Relaxed structures: MnSi2

In MnSi2, every Mn atom was replaced by Cr, Co, Ni or Cu. Each began in the structure of MnSi2, and the atoms and the lattice relaxed within its symmetry.

MnSi2 (P4/mmm), spin-polarized, relaxed in rVV10 (our DFT code):
{"group": "P4/mmm", "cell": {"a": 2.777, "c": 5.128}, "sites": [["Mn", "1a", 0, 0, 0], ["Si", "2h", 0.5, 0.5, 0.2696]]}

MnSi2 (P4/mmm), spin-polarized, relaxed in OFR2 (VASP):
{"group": "P4/mmm", "cell": {"a": 2.736, "c": 5.097}, "sites": [["Mn", "1a", 0, 0, 0], ["Si", "2h", 0.5, 0.5, 0.2697]]}

MnSi2 (P4/mmm), spin-polarized, relaxed in WC (SIESTA):
{"group": "P4/mmm", "cell": {"a": 2.737, "c": 5.122}, "sites": [["Mn", "1a", 0, 0, 0], ["Si", "2h", 0.5, 0.5, 0.27]]}

CrSi2 (P4/mmm), spin-polarized, not the ground state, relaxed in r2SCAN (our DFT code):
{"group": "P4/mmm", "cell": {"a": 2.735, "c": 5.433}, "sites": [["Cr", "1a", 0, 0, 0], ["Si", "2h", 0.5, 0.5, 0.2841]]}

CrSi2 (P4/mmm), spin-polarized, not the ground state, relaxed in rVV10 (our DFT code):
{"group": "P4/mmm", "cell": {"a": 2.78, "c": 5.386}, "sites": [["Cr", "1a", 0, 0, 0], ["Si", "2h", 0.5, 0.5, 0.2811]]}

CrSi2 (P4/mmm), spin-polarized, not the ground state, relaxed in OFR2 (VASP):
{"group": "P4/mmm", "cell": {"a": 2.735, "c": 5.391}, "sites": [["Cr", "1a", 0, 0, 0], ["Si", "2h", 0.5, 0.5, 0.2828]]}

CrSi2 (P4/mmm), spin-polarized, not the ground state, relaxed in HSE06 (our DFT code):
{"group": "P4/mmm", "cell": {"a": 2.72, "c": 5.461}, "sites": [["Cr", "1a", 0, 0, 0], ["Si", "2h", 0.5, 0.5, 0.2856]]}

CoSi2 (P4/mmm), spin-polarized, relaxed in r2SCAN (our DFT code):
{"group": "P4/mmm", "cell": {"a": 2.702, "c": 5.087}, "sites": [["Co", "1a", 0, 0, 0], ["Si", "2h", 0.5, 0.5, 0.2715]]}

CoSi2 (P4/mmm), spin-polarized, relaxed in rVV10 (our DFT code):
{"group": "P4/mmm", "cell": {"a": 2.747, "c": 5.111}, "sites": [["Co", "1a", 0, 0, 0], ["Si", "2h", 0.5, 0.5, 0.2709]]}

CoSi2 (P4/mmm), spin-polarized, relaxed in OFR2 (VASP):
{"group": "P4/mmm", "cell": {"a": 2.702, "c": 5.068}, "sites": [["Co", "1a", 0, 0, 0], ["Si", "2h", 0.5, 0.5, 0.2706]]}

CoSi2 (P4/mmm), spin-polarized, relaxed in HSE06 (our DFT code):
{"group": "P4/mmm", "cell": {"a": 2.695, "c": 5.09}, "sites": [["Co", "1a", 0, 0, 0], ["Si", "2h", 0.5, 0.5, 0.2729]]}

CoSi2 (P4/mmm), spin-polarized, relaxed in WC (SIESTA):
{"group": "P4/mmm", "cell": {"a": 2.702, "c": 5.103}, "sites": [["Co", "1a", 0, 0, 0], ["Si", "2h", 0.5, 0.5, 0.2714]]}

NiSi2 (P4/mmm), unstable to distortion according to a learned potential, relaxed in r2SCAN (our DFT code):
{"group": "P4/mmm", "cell": {"a": 2.75, "c": 5.151}, "sites": [["Ni", "1a", 0, 0, 0], ["Si", "2h", 0.5, 0.5, 0.273]]}

NiSi2 (P4/mmm), unstable to distortion according to a learned potential, relaxed in rVV10 (our DFT code):
{"group": "P4/mmm", "cell": {"a": 2.795, "c": 5.224}, "sites": [["Ni", "1a", 0, 0, 0], ["Si", "2h", 0.5, 0.5, 0.2735]]}

NiSi2 (P4/mmm), unstable to distortion according to a learned potential, relaxed in OFR2 (VASP):
{"group": "P4/mmm", "cell": {"a": 2.747, "c": 5.157}, "sites": [["Ni", "1a", 0, 0, 0], ["Si", "2h", 0.5, 0.5, 0.2731]]}

NiSi2 (P4/mmm), unstable to distortion according to a learned potential, relaxed in HSE06 (our DFT code):
{"group": "P4/mmm", "cell": {"a": 2.752, "c": 5.129}, "sites": [["Ni", "1a", 0, 0, 0], ["Si", "2h", 0.5, 0.5, 0.2728]]}

NiSi2 (P4/mmm), unstable to distortion according to a learned potential, relaxed in WC (SIESTA):
{"group": "P4/mmm", "cell": {"a": 2.739, "c": 5.218}, "sites": [["Ni", "1a", 0, 0, 0], ["Si", "2h", 0.5, 0.5, 0.2745]]}

CuSi2 (P4/mmm), unstable to distortion according to a learned potential, relaxed in r2SCAN (our DFT code):
{"group": "P4/mmm", "cell": {"a": 2.55, "c": 6.426}, "sites": [["Cu", "1a", 0, 0, 0], ["Si", "2h", 0.5, 0.5, 0.2988]]}

CuSi2 (P4/mmm), unstable to distortion according to a learned potential, relaxed in PBEsol (VASP):
{"group": "P4/mmm", "cell": {"a": 2.543, "c": 6.411}, "sites": [["Cu", "1a", 0, 0, 0], ["Si", "2h", 0.5, 0.5, 0.2997]]}

CuSi2 (P4/mmm), unstable to distortion according to a learned potential, relaxed in rVV10 (our DFT code):
{"group": "P4/mmm", "cell": {"a": 2.581, "c": 6.558}, "sites": [["Cu", "1a", 0, 0, 0], ["Si", "2h", 0.5, 0.5, 0.2991]]}

CuSi2 (P4/mmm), unstable to distortion according to a learned potential, relaxed in OFR2 (VASP):
{"group": "P4/mmm", "cell": {"a": 2.548, "c": 6.415}, "sites": [["Cu", "1a", 0, 0, 0], ["Si", "2h", 0.5, 0.5, 0.2976]]}

CuSi2 (P4/mmm), unstable to distortion according to a learned potential, relaxed in HSE06 (our DFT code):
{"group": "P4/mmm", "cell": {"a": 2.589, "c": 6.299}, "sites": [["Cu", "1a", 0, 0, 0], ["Si", "2h", 0.5, 0.5, 0.3055]]}

CuSi2 (P4/mmm), unstable to distortion according to a learned potential, relaxed in WC (SIESTA):
{"group": "P4/mmm", "cell": {"a": 2.554, "c": 6.382}, "sites": [["Cu", "1a", 0, 0, 0], ["Si", "2h", 0.5, 0.5, 0.2982]]}
